Relaxed structures: MnNi7

Hydrostatic pressure was applied to MnNi7. The atoms and the lattice relaxed at each pressure.

MnNi7 (Fm-3m), spin-polarized, relaxed in PBEsol:
{"group": "Fm-3m", "cell": {"a": 6.978}, "sites": [["Mn", "4a", 0, 0, 0], ["Ni", "4b", 0, 0, 0.5], ["Ni", "24d", 0, 0.25, 0.25]]}

MnNi7 (Fm-3m), spin-polarized, relaxed in HSEsol:
{"group": "Fm-3m", "cell": {"a": 7.026}, "sites": [["Mn", "4a", 0, 0, 0], ["Ni", "4b", 0, 0, 0.5], ["Ni", "24d", 0, 0.25, 0.25]]}

MnNi7 (Fm-3m), spin-polarized, relaxed in HSE06:
{"group": "Fm-3m", "cell": {"a": 7.127}, "sites": [["Mn", "4a", 0, 0, 0], ["Ni", "4b", 0, 0, 0.5], ["Ni", "24d", 0, 0.25, 0.25]]}

MnNi7 (Fm-3m), at 4 GPa, spin-polarized, relaxed in PBEsol:
{"group": "Fm-3m", "cell": {"a": 6.938}, "sites": [["Mn", "4a", 0, 0, 0], ["Ni", "4b", 0, 0, 0.5], ["Ni", "24d", 0, 0.25, 0.25]]}

MnNi7 (Fm-3m), at 4 GPa, spin-polarized, relaxed in r2SCAN:
{"group": "Fm-3m", "cell": {"a": 6.98}, "sites": [["Mn", "4a", 0, 0, 0], ["Ni", "4b", 0, 0, 0.5], ["Ni", "24d", 0, 0.25, 0.25]]}

MnNi7 (Fm-3m), at 4 GPa, spin-polarized, relaxed in HSEsol:
{"group": "Fm-3m", "cell": {"a": 6.978}, "sites": [["Mn", "4a", 0, 0, 0], ["Ni", "4b", 0, 0, 0.5], ["Ni", "24d", 0, 0.25, 0.25]]}

MnNi7 (Fm-3m), at 4 GPa, spin-polarized, relaxed in HSE06:
{"group": "Fm-3m", "cell": {"a": 7.071}, "sites": [["Mn", "4a", 0, 0, 0], ["Ni", "4b", 0, 0, 0.5], ["Ni", "24d", 0, 0.25, 0.25]]}

MnNi7 (Fm-3m), at 8 GPa, spin-polarized, relaxed in PBEsol:
{"group": "Fm-3m", "cell": {"a": 6.9}, "sites": [["Mn", "4a", 0, 0, 0], ["Ni", "4b", 0, 0, 0.5], ["Ni", "24d", 0, 0.25, 0.25]]}

MnNi7 (Fm-3m), at 8 GPa, spin-polarized, relaxed in r2SCAN:
{"group": "Fm-3m", "cell": {"a": 6.939}, "sites": [["Mn", "4a", 0, 0, 0], ["Ni", "4b", 0, 0, 0.5], ["Ni", "24d", 0, 0.25, 0.25]]}

MnNi7 (Fm-3m), at 8 GPa, spin-polarized, relaxed in HSEsol:
{"group": "Fm-3m", "cell": {"a": 6.934}, "sites": [["Mn", "4a", 0, 0, 0], ["Ni", "4b", 0, 0, 0.5], ["Ni", "24d", 0, 0.25, 0.25]]}

MnNi7 (Fm-3m), at 8 GPa, spin-polarized, relaxed in HSE06:
{"group": "Fm-3m", "cell": {"a": 7.022}, "sites": [["Mn", "4a", 0, 0, 0], ["Ni", "4b", 0, 0, 0.5], ["Ni", "24d", 0, 0.25, 0.25]]}

MnNi7 (Fm-3m), at 16 GPa, spin-polarized, relaxed in PBEsol:
{"group": "Fm-3m", "cell": {"a": 6.832}, "sites": [["Mn", "4a", 0, 0, 0], ["Ni", "4b", 0, 0, 0.5], ["Ni", "24d", 0, 0.25, 0.25]]}

MnNi7 (Fm-3m), at 16 GPa, spin-polarized, relaxed in r2SCAN:
{"group": "Fm-3m", "cell": {"a": 6.868}, "sites": [["Mn", "4a", 0, 0, 0], ["Ni", "4b", 0, 0, 0.5], ["Ni", "24d", 0, 0.25, 0.25]]}

MnNi7 (Fm-3m), at 16 GPa, spin-polarized, relaxed in HSEsol:
{"group": "Fm-3m", "cell": {"a": 6.859}, "sites": [["Mn", "4a", 0, 0, 0], ["Ni", "4b", 0, 0, 0.5], ["Ni", "24d", 0, 0.25, 0.25]]}

MnNi7 (Fm-3m), at 16 GPa, spin-polarized, relaxed in HSE06:
{"group": "Fm-3m", "cell": {"a": 6.936}, "sites": [["Mn", "4a", 0, 0, 0], ["Ni", "4b", 0, 0, 0.5], ["Ni", "24d", 0, 0.25, 0.25]]}
